Relaxed structures: In3Ga3P2Sb3As

In In3Ga3P2Sb3As, every Ga atom was replaced by B or Al. Each began in the structure of In3Ga3P2Sb3As, and the atoms and the lattice relaxed within its symmetry.

In3B3P2Sb3As (P1), relaxed in PBEsol (VASP):
12
Lattice="2.5791 -7.9764 -0.0049 2.8131 8.0542 0.0104 0.0055 0.0049 5.9915" pbc="T T T"
B 2.589 -2.824 0.046
B 0.092 -0.08 0.038
P 3.958 -3.932 1.114
As 1.337 -1.443 1.153
Sb 4.086 1.478 1.214
In 2.627 -0.051 2.877
In 2.809 5.221 2.904
In 2.603 -5.053 3.032
Sb 4.008 -1.381 4.827
Sb 1.434 1.43 4.823
P 1.271 -3.914 4.955
B 2.757 2.988 5.993

In3Al3P2Sb3As (P1), relaxed in PBEsol (VASP):
12
Lattice="3.0005 -9.0372 -0.0012 3.0334 9.0481 0.0021 0.0009 0.0011 6.0381" pbc="T T T"
Al 2.953 -3.179 0.057
Al 0.093 -0.095 0.073
P 4.496 -4.498 1.407
As 1.523 -1.638 1.393
Sb 4.54 1.605 1.375
In 2.964 -0.055 2.915
In 3.053 5.925 2.96
In 2.995 -5.849 3.071
P 1.488 -4.452 4.646
Sb 4.498 -1.581 4.648
Sb 1.551 1.558 4.651
Al 3.021 3.282 6.016

In3Al3P2Sb3As (P1), held on the lattice of In3Ga3P2Sb3As, relaxed in r2SCAN (VASP):
12
Lattice="3.0021 -9.0412 -0.0026 3.0287 9.0501 0.0039 0.0013 0.0022 6.0818" pbc="T T T"
Al 2.951 -3.174 0.056
Al 0.092 -0.095 0.074
P 4.497 -4.497 1.405
As 1.522 -1.635 1.397
Sb 4.535 1.601 1.39
In 2.96 -0.06 2.943
In 3.053 5.926 2.981
In 2.996 -5.849 3.09
P 1.49 -4.455 4.689
Sb 4.501 -1.584 4.681
Sb 1.546 1.56 4.686
Al 3.02 3.277 6.061

In3Al3P2Sb3As (P1), held on the lattice of In3Ga3P2Sb3As, relaxed in PBEsol (VASP):
12
Lattice="2.9884 -9.0095 -0.0029 3.0185 9.0195 0.0042 0.0013 0.0024 6.0556" pbc="T T T"
Al 2.941 -3.17 0.057
Al 0.094 -0.096 0.073
P 4.476 -4.485 1.411
As 1.517 -1.634 1.397
Sb 4.52 1.601 1.38
In 2.951 -0.055 2.923
In 3.037 5.906 2.97
In 2.981 -5.83 3.081
P 1.482 -4.436 4.658
Sb 4.478 -1.575 4.66
Sb 1.545 1.554 4.664
Al 3.008 3.274 6.034
